Relaxed structures: YCu4Al8

One point defect at a time was put into YCu4Al8: Y-on-Al antisite (14-fold site); Al vacancy (10-fold site); Cu vacancy. The perfect cell has 26 atoms. Its lattice was held, and the atoms relaxed.

YCu4Al8 (Immm), relaxed in PBEsol (Quantum ESPRESSO):
{"group": "Immm", "cell": {"a": 5.087, "b": 8.719, "c": 8.719}, "sites": [["Al", "4g", 0, 0.3473, 0], ["Al", "4h", 0, 0.281, 0.5], ["Al", "4i", 0, 0, 0.347], ["Al", "4j", 0, 0.5, 0.2811], ["Cu", "8k", 0.25, 0.25, 0.25], ["Y", "2a", 0, 0, 0]]}

A neutral Y-on-Al antisite (14-fold site) in YCu4Al8 (Immm), 26-atom cell, relaxed in PBEsol (Quantum ESPRESSO):
26
Lattice="-4.3595 -4.3595 2.5435 -4.3595 4.3595 -2.5435 -4.3595 -4.3595 -7.6305" pbc="T T T"
Al -8.719 -1.909 -7.688
Al -10.049 -4.356 -7.572
Al -7.389 -4.356 -7.572
Al -6.903 -0.034 -7.628
Cu -6.466 -2.188 -6.402
Al -8.719 -5.861 -5.13
Al -6.175 -4.394 -5.084
Y -8.719 -3.094 -5.059
Al -4.36 -2.444 -5.101
Al -5.703 0.031 -5.107
Cu -6.613 -6.547 -3.858
Cu -6.432 -2.129 -3.777
Cu -2.287 -2.129 -3.777
Al -7.375 -4.328 -2.564
Al -4.36 1.339 -2.567
Y -4.36 -4.287 -2.485
Al -8.719 -1.838 -2.498
Al -4.36 -1.315 -2.536
Al -6.767 0.015 -2.547
Cu -6.507 -2.143 -1.253
Cu -2.212 -2.143 -1.253
Cu -6.514 2.149 -1.306
Cu -2.205 2.149 -1.306
Al -6.312 -4.345 -0.004
Al -4.359 -2.475 0.001
Y -8.719 -0.043 -0.037

A neutral Al vacancy (10-fold site) in YCu4Al8 (Immm), 26-atom cell, relaxed in PBEsol (Quantum ESPRESSO):
25
Lattice="-4.3595 -4.3595 2.5435 -4.3595 4.3595 -2.5435 -4.3595 -4.3595 -7.6305" pbc="T T T"
Al -10.062 -4.35 -7.595
Al -7.376 -4.35 -7.595
Al -8.719 -1.895 -7.628
Al -6.956 0.108 -7.627
Cu -6.55 -2.149 -6.36
Cu -10.893 -6.516 -6.344
Cu -6.545 -6.516 -6.344
Al -6.122 -4.251 -5.083
Al -8.719 -3.041 -5.107
Al -5.678 -0.092 -5.111
Y -8.719 -0.019 -5.052
Al -8.719 -5.7 -4.94
Cu -6.529 -6.508 -3.817
Cu -10.877 -2.179 -3.82
Cu -6.561 -2.179 -3.82
Cu -6.54 2.164 -3.823
Al -4.359 -1.375 -2.74
Al -7.4 -4.451 -2.568
Al -8.719 -1.966 -2.542
Al -6.803 -0.001 -2.541
Al -4.359 1.313 -2.519
Cu -6.538 -2.195 -1.28
Al -6.275 -4.361 0.002
Al -4.359 -2.414 -0.002
Y -8.719 -0.017 -0.029

A neutral Cu vacancy in YCu4Al8 (Immm), 26-atom cell, relaxed in PBEsol (Quantum ESPRESSO):
25
Lattice="-4.3595 -4.3595 2.5435 -4.3595 4.3595 -2.5435 -4.3595 -4.3595 -7.6305" pbc="T T T"
Al -8.664 -1.935 -7.68
Al -6.794 -0.048 -7.673
Al -7.377 -4.352 -7.633
Cu -10.863 -2.175 -6.358
Cu -6.521 -2.187 -6.389
Al -8.72 -5.701 -5.085
Al -6.267 -4.364 -5.085
Al -8.712 -3.022 -5.086
Al -4.349 -2.458 -5.09
Al -5.695 0.001 -5.095
Cu -6.539 -2.18 -3.815
Cu -2.18 -2.18 -3.815
Al -7.384 -4.36 -2.536
Y -4.359 -4.359 -2.544
Al -8.73 -1.902 -2.541
Al -4.366 -1.338 -2.544
Al -6.812 0.004 -2.545
Al -4.358 1.342 -2.546
Cu -2.216 -2.184 -1.273
Cu -6.558 -2.173 -1.241
Al -6.284 -4.311 0.043
Al -4.414 -2.425 0.05
Al -5.702 -0.008 0.002
Y 0 0 0
Cu -2.18 -2.18 1.272
